Monoclinic V2Mn2O5F7 from first principles

The starting structure is that of V4O5F7 (C2), with the V on one of its sites replaced by Mn.

Method
VASP relaxed the atoms and the lattice in PBE+U, with PBE PAW potentials (O, F, V_pv, Mn_pv), a 520 eV cutoff, Gaussian smearing of 0.05 eV, U = 3.25 eV on V d, U = 3.9 eV on Mn d and 5×5×3 k-points along the computed cell's own vectors. r2SCAN was run once at that geometry, with no U, from the same starting spins. The spins are collinear and spin–orbit coupling is left out, so no moment has an orbital part. An atom's moment is the part within a sphere round it, so the atoms' moments needn't add up to the cell's. In a test, such moments on V to Ni lay typically 0.2 to 0.4 μB from measured ordered moments. In a test, a search of spin orders like the one below ended with antiparallel spins for three in four known antiferromagnets, and with parallel ones for seven in eight ferromagnets.

Computing times, on virtual CPUs of a shared server
Method | k-points | Work | Runs | Total CPU time
PBE+U (VASP) | 5×5×3 | 1 cell of 16 atoms, relaxed | 4 | 79 min
r2SCAN (VASP) | 5×5×3 | 1 cell of 16 atoms, fixed geometry | 1 | 70 min
A total includes any relaxation, mostly from another method's geometry, and further runs for band edges, spin states, other properties or references, whose cells and meshes can differ.

A machine-learned potential finds that the relaxed structure, once disturbed, distorts and gains about 10 meV per atom or more. The PBE+U formation energy is against the pure elements, each relaxed by the same method but with no U on V or Mn. It includes the fitted corrections of Wang et al. (2021) that the Materials Project uses: −0.687 eV for each O, −0.462 eV for each F, −1.700 eV for each V and −1.668 eV for each Mn. In a test on known compounds, such values lay typically 0.05 eV per atom from measured enthalpies, and over 0.18 in one case of ten. It doesn't show whether the crystal is stable against other compounds.

Structure
The crystal is monoclinic (C2). Its 16-atom cell in JSON:
{"lattice_angstrom": [[4.6404, -2.6033, 0.0031], [4.6404, 2.6033, 0.0031], [-2.8784, 0.0, 8.4521]], "species": ["O", "O", "O", "O", "O", "F", "F", "F", "F", "F", "F", "F", "V", "V", "Mn", "Mn"], "fractional": [[0.1786, 0.8124, 0.7949], [0.1876, 0.8214, 0.2051], [0.8548, 0.6598, 0.5413], [0.7581, 0.2419, 0.0], [0.3402, 0.1452, 0.4587], [0.683, 0.3382, 0.301], [0.6618, 0.317, 0.699], [0.2088, 0.2745, 0.7448], [0.3118, 0.6882, 0.5], [0.8413, 0.6655, 0.9538], [0.7255, 0.7912, 0.2552], [0.3345, 0.1587, 0.0462], [0.2031, 0.5386, 0.6363], [0.4614, 0.7969, 0.3637], [0.7641, 0.0144, 0.1203], [0.9856, 0.2359, 0.8797]]}

Spin moments in μB, in the same order of atoms:
PBE+U: −0.08 −0.08 −0.04 −0.30 −0.04 −0.01 −0.01 0.00 0.00 −0.03 0.00 −0.03 0.12 0.12 3.64 3.64
r2SCAN: −0.04 −0.04 −0.02 −0.15 −0.02 0.02 0.02 0.01 0.00 0.01 0.01 0.01 0.12 0.12 3.41 3.41

Results
Property | Method and value
Net spin moment of the 16-atom cell | PBE+U gives 7.00 μB, r2SCAN gives 7.00 μB
Formation energy | PBE+U gives −2.441 eV/atom
Volume | PBE+U gives 12.77 Å³ per atom

In PBE+U the state given has parallel spins, and a gap at the computed k-points. Its spins started with sizes of 3 μB on V and 5 μB on Mn. The crystal was first relaxed from a start with parallel spins, and one other pattern of signs was then tried at that geometry. The first state is the one given. The other had antiparallel spins that cancel, and lay 240 meV per atom of Mn above it. An order that wasn't tried may lie lower. The relaxation kept the symmetry of the atoms and their starting spins. Any distortions of under 0.02 Å were then averaged out.